Relaxed structures: Mo4SSe7

One point defect at a time was put into Mo4SSe7: Mo vacancy (site 1 of 4); Mo vacancy (site 2 of 4). The perfect cell has 36 atoms. Its lattice was held, and the atoms relaxed.

A neutral Mo vacancy (site 1 of 4) in Mo4SSe7 (P3m1), 36-atom cell, spin-polarized, relaxed in PBE+D3(BJ) (VASP):
{"group": "P31m", "cell": {"a": 5.648, "c": 25.289}, "sites": [["Mo", "1a", 0, 0, 0.8718], ["Mo", "2b", "1/3", "2/3", 0.3757], ["Mo", "2b", "1/3", "2/3", 0.8718], ["Mo", "3c", 0, 0.6659, 0.1246], ["Mo", "3c", 0, 0.6661, 0.63], ["S", "1a", 0, 0, 0.6896], ["S", "2b", "1/3", "2/3", 0.6897], ["Se", "1a", 0, 0, 0.0582], ["Se", "1a", 0, 0, 0.1909], ["Se", "1a", 0, 0, 0.5629], ["Se", "2b", "1/3", "2/3", 0.058], ["Se", "2b", "1/3", "2/3", 0.1913], ["Se", "2b", "1/3", "2/3", 0.5626], ["Se", "3c", 0, 0.6667, 0.8054], ["Se", "3c", 0, 0.6667, 0.9383], ["Se", "3c", 0, 0.672, 0.4417], ["Se", "3c", 0, 0.6721, 0.3106]]}

A neutral Mo vacancy (site 2 of 4) in Mo4SSe7 (P3m1), 36-atom cell, spin-polarized, relaxed in PBE+D3(BJ) (VASP):
{"group": "P31m", "cell": {"a": 5.648, "c": 25.289}, "sites": [["Mo", "1a", 0, 0, 0.6298], ["Mo", "2b", "1/3", "2/3", 0.1239], ["Mo", "2b", "1/3", "2/3", 0.6298], ["Mo", "3c", 0, 0.334, 0.8721], ["Mo", "3c", 0, 0.334, 0.3765], ["S", "3c", 0, 0.3333, 0.6896], ["Se", "1a", 0, 0, 0.3101], ["Se", "1a", 0, 0, 0.4429], ["Se", "1a", 0, 0, 0.8057], ["Se", "1a", 0, 0, 0.9384], ["Se", "2b", "1/3", "2/3", 0.3097], ["Se", "2b", "1/3", "2/3", 0.443], ["Se", "2b", "1/3", "2/3", 0.8056], ["Se", "2b", "1/3", "2/3", 0.9388], ["Se", "3c", 0, 0.3274, 0.0585], ["Se", "3c", 0, 0.3275, 0.1896], ["Se", "3c", 0, 0.3333, 0.5627]]}
